Relaxed structures: LaYS3

A uniaxial stress strained LaYS3 along [0001]. Positive strain is tensile. The atoms and the rest of the lattice relaxed, so that the only stress is the imposed one.

LaYS3 (P3m1), +1.2% uniaxial strain along [0001], relaxed in PBE (Quantum ESPRESSO):
{"group": "P3m1", "cell": {"a": 4.506, "c": 7.196}, "sites": [["La", "1c", "2/3", "1/3", 0.2295], ["S", "1a", 0, 0, 0.3677], ["S", "1b", "1/3", "2/3", 0.9951], ["S", "1c", "2/3", "1/3", 0.659], ["Y", "1a", 0, 0, 0.7487]]}

LaYS3 (P3m1), +2.4% uniaxial strain along [0001], relaxed in PBE (Quantum ESPRESSO):
{"group": "P3m1", "cell": {"a": 4.49, "c": 7.282}, "sites": [["La", "1c", "2/3", "1/3", 0.2296], ["S", "1a", 0, 0, 0.3692], ["S", "1b", "1/3", "2/3", 0.9951], ["S", "1c", "2/3", "1/3", 0.6575], ["Y", "1a", 0, 0, 0.7486]]}

LaYS3 (P3m1), +3.6% uniaxial strain along [0001], relaxed in PBE (Quantum ESPRESSO):
{"group": "P3m1", "cell": {"a": 4.473, "c": 7.367}, "sites": [["La", "1c", "2/3", "1/3", 0.2296], ["S", "1a", 0, 0, 0.3705], ["S", "1b", "1/3", "2/3", 0.9951], ["S", "1c", "2/3", "1/3", 0.6562], ["Y", "1a", 0, 0, 0.7487]]}

LaYS3 (P3m1), +3.6% uniaxial strain along [0001], other dimensions held, relaxed in PBE (Quantum ESPRESSO):
{"group": "P3m1", "cell": {"a": 4.523, "c": 7.367}, "sites": [["La", "1c", "2/3", "1/3", 0.2306], ["S", "1a", 0, 0, 0.3691], ["S", "1b", "1/3", "2/3", 0.9964], ["S", "1c", "2/3", "1/3", 0.658], ["Y", "1a", 0, 0, 0.746]]}
